Relaxed structures: LaTa2N4

One point defect at a time was put into LaTa2N4: N vacancy (next to 2 Ta); Ta vacancy. The perfect cell has 42 atoms. Its lattice was held, and the atoms relaxed.

LaTa2N4 (Cmcm), relaxed in r2SCAN:
{"group": "Cmcm", "cell": {"a": 3.194, "b": 10.32, "c": 10.562}, "sites": [["La", "4c", 0, 0.1162, 0.25], ["N", "4a", 0, 0, 0], ["N", "4c", 0, 0.4265, 0.25], ["N", "8f", 0, 0.2635, 0.6053], ["Ta", "8f", 0, 0.3706, 0.065]]}

LaTa2N4 (Cmcm), relaxed in PBEsol:
{"group": "Cmcm", "cell": {"a": 3.171, "b": 10.268, "c": 10.489}, "sites": [["La", "4c", 0, 0.1154, 0.25], ["N", "4a", 0, 0, 0], ["N", "4c", 0, 0.4267, 0.25], ["N", "8f", 0, 0.2636, 0.6071], ["Ta", "8f", 0, 0.3704, 0.0646]]}

LaTa2N4 (Cmcm), relaxed in r2SCAN+SOC:
{"group": "Cmcm", "cell": {"a": 3.194, "b": 10.315, "c": 10.559}, "sites": [["La", "4c", 0, 0.1161, 0.25], ["N", "4a", 0, 0, 0], ["N", "4c", 0, 0.4265, 0.25], ["N", "8f", 0, 0.2636, 0.6053], ["Ta", "8f", 0, 0.3706, 0.065]]}

A neutral N vacancy (next to 2 Ta) in LaTa2N4 (Cmcm), 42-atom cell, relaxed in r2SCAN:
{"group": "Amm2", "cell": {"a": 10.562, "b": 9.583, "c": 10.32}, "sites": [["La", "2a", 0, 0, 0.4511], ["La", "2b", 0.5, 0, 0.2217], ["La", "4d", 0, 0.1692, 0.9471], ["La", "4e", 0.5, 0.1681, 0.711], ["N", "2a", 0, 0, 0.7561], ["N", "4c", 0.138, 0, 0.0682], ["N", "4c", 0.2512, 0, 0.3326], ["N", "4c", 0.3559, 0, 0.5952], ["N", "4d", 0, 0.1652, 0.2586], ["N", "4e", 0.5, 0.1723, 0.4087], ["N", "8f", 0.1463, 0.1681, 0.5707], ["N", "8f", 0.248, 0.1648, 0.8339], ["N", "8f", 0.3564, 0.1601, 0.0941], ["Ta", "4c", 0.1854, 0, 0.7061], ["Ta", "4c", 0.2959, 0, 0.9752], ["Ta", "8f", 0.1851, 0.172, 0.2069], ["Ta", "8f", 0.3138, 0.1644, 0.4592]]}

A neutral N vacancy (next to 2 Ta) in LaTa2N4 (Cmcm), 42-atom cell, relaxed in PBEsol:
{"group": "Amm2", "cell": {"a": 10.489, "b": 9.514, "c": 10.268}, "sites": [["La", "2a", 0, 0, 0.4501], ["La", "2b", 0.5, 0, 0.2226], ["La", "4d", 0, 0.1694, 0.9463], ["La", "4e", 0.5, 0.1687, 0.7113], ["N", "2a", 0, 0, 0.7563], ["N", "4c", 0.1366, 0, 0.0686], ["N", "4c", 0.2511, 0, 0.3326], ["N", "4c", 0.3577, 0, 0.5954], ["N", "4d", 0, 0.1649, 0.2581], ["N", "4e", 0.5, 0.1726, 0.4091], ["N", "8f", 0.1445, 0.1679, 0.5706], ["N", "8f", 0.2485, 0.1645, 0.8341], ["N", "8f", 0.3585, 0.1605, 0.0941], ["Ta", "4c", 0.1858, 0, 0.706], ["Ta", "4c", 0.2956, 0, 0.9748], ["Ta", "8f", 0.1857, 0.1714, 0.2064], ["Ta", "8f", 0.3134, 0.1647, 0.4598]]}

A neutral Ta vacancy in LaTa2N4 (Cmcm), 42-atom cell, relaxed in r2SCAN:
41
Lattice="4.7913 -5.16 0 -4.7913 -5.16 0 0 0 -10.562" pbc="T T T"
Ta -0.152 -6.595 -9.894
Ta 3.347 -6.595 -9.894
N 1.597 -7.903 -9.524
N -1.413 -7.951 -9.437
N -0.184 -2.791 -9.437
La 1.597 -3.757 -8.074
La 0.032 -9.268 -7.924
N 0.033 -5.869 -7.916
N 3.161 -5.869 -7.916
La -1.63 -4.108 -7.924
N -3.194 -5.856 -7.706
N -1.555 -7.845 -6.379
N 1.597 -7.845 -6.395
N -0.042 -2.685 -6.379
Ta -0.001 -6.546 -6.062
Ta 3.196 -6.546 -6.062
Ta -3.194 -6.462 -5.962
N 1.597 -5.153 -5.257
N -1.581 -5.166 -5.243
N 4.775 -5.166 -5.243
Ta 0.029 -3.821 -4.545
Ta 3.165 -3.821 -4.545
Ta -3.194 -3.727 -4.492
N 0.023 -7.624 -4.153
N -1.62 -2.464 -4.153
N 1.597 -2.513 -4.123
N -0.014 -4.429 -2.683
N 3.209 -4.429 -2.683
La -1.596 -6.289 -2.642
La 1.597 -6.342 -2.56
N -3.194 -4.375 -2.599
La -0.002 -1.129 -2.642
N 1.597 -2.554 -1.216
N -0.046 -7.583 -1.135
N -1.551 -2.423 -1.135
Ta 0.075 -3.704 -0.703
Ta 3.119 -3.704 -0.703
Ta -3.194 -4.006 -0.554
N -1.508 -5.117 -0.073
N 4.702 -5.117 -0.073
N 1.597 -5.077 -0.043

A neutral Ta vacancy in LaTa2N4 (Cmcm), 42-atom cell, relaxed in PBEsol:
41
Lattice="4.7569 -5.1341 0 -4.7569 -5.1341 0 0 0 -10.4886" pbc="T T T"
Ta -0.131 -6.547 -9.825
Ta 3.302 -6.547 -9.825
N -1.407 -7.908 -9.359
N 1.586 -7.863 -9.43
N -0.179 -2.774 -9.359
La 1.586 -3.768 -8.013
La 0.031 -9.209 -7.87
N 0.035 -5.834 -7.865
N 3.136 -5.834 -7.865
La -1.617 -4.075 -7.87
N -3.171 -5.815 -7.679
N -1.552 -7.808 -6.353
N 1.586 -7.808 -6.362
N -0.034 -2.674 -6.353
Ta -0.001 -6.504 -6.002
Ta 3.173 -6.504 -6.002
Ta -3.171 -6.442 -5.934
N -1.573 -5.137 -5.211
N 1.586 -5.131 -5.224
N 4.745 -5.137 -5.211
Ta 0.024 -3.795 -4.517
Ta 3.147 -3.795 -4.517
Ta -3.171 -3.729 -4.482
N 0.013 -7.579 -4.114
N 1.586 -2.489 -4.077
N -1.599 -2.445 -4.114
N -0.011 -4.414 -2.661
N 3.182 -4.414 -2.661
La -1.585 -6.259 -2.617
La 1.586 -6.308 -2.554
N -3.171 -4.355 -2.59
La 0 -1.125 -2.617
N 1.586 -2.537 -1.215
N -0.03 -7.559 -1.142
N -1.556 -2.425 -1.142
Ta 0.064 -3.689 -0.683
Ta 3.108 -3.689 -0.683
Ta -3.171 -3.969 -0.556
N -1.499 -5.099 -0.07
N 4.671 -5.099 -0.07
N 1.586 -5.074 -0.03

A neutral Ta vacancy in LaTa2N4 (Cmcm), 42-atom cell, relaxed in r2SCAN+SOC:
41
Lattice="4.7908 -5.1576 0 -4.7908 -5.1576 0 0 0 -10.5586" pbc="T T T"
Ta -0.153 -6.592 -9.89
Ta 3.346 -6.592 -9.89
N 1.597 -7.9 -9.521
N -1.413 -7.948 -9.434
N -0.184 -2.791 -9.434
La 1.597 -3.754 -8.072
La 0.033 -9.264 -7.921
N 0.034 -5.867 -7.914
N 3.16 -5.867 -7.914
La -1.63 -4.107 -7.921
N -3.194 -5.855 -7.703
N -1.555 -7.842 -6.376
N 1.597 -7.843 -6.392
N -0.042 -2.685 -6.376
Ta -0.001 -6.543 -6.06
Ta 3.195 -6.543 -6.06
Ta -3.194 -6.459 -5.958
N 1.597 -5.15 -5.255
N -1.58 -5.164 -5.241
N 4.774 -5.164 -5.241
Ta 0.029 -3.819 -4.544
Ta 3.165 -3.819 -4.544
Ta -3.194 -3.724 -4.491
N 0.023 -7.619 -4.153
N -1.62 -2.461 -4.153
N 1.597 -2.51 -4.123
N -0.014 -4.426 -2.683
N 3.208 -4.426 -2.683
La -1.595 -6.286 -2.64
La 1.597 -6.339 -2.559
N -3.194 -4.372 -2.598
La -0.002 -1.128 -2.64
N 1.597 -2.553 -1.214
N -0.046 -7.579 -1.134
N -1.551 -2.421 -1.134
Ta 0.075 -3.702 -0.702
Ta 3.119 -3.702 -0.702
Ta -3.194 -4.004 -0.555
N -1.507 -5.114 -0.074
N 4.701 -5.114 -0.074
N 1.597 -5.075 -0.044
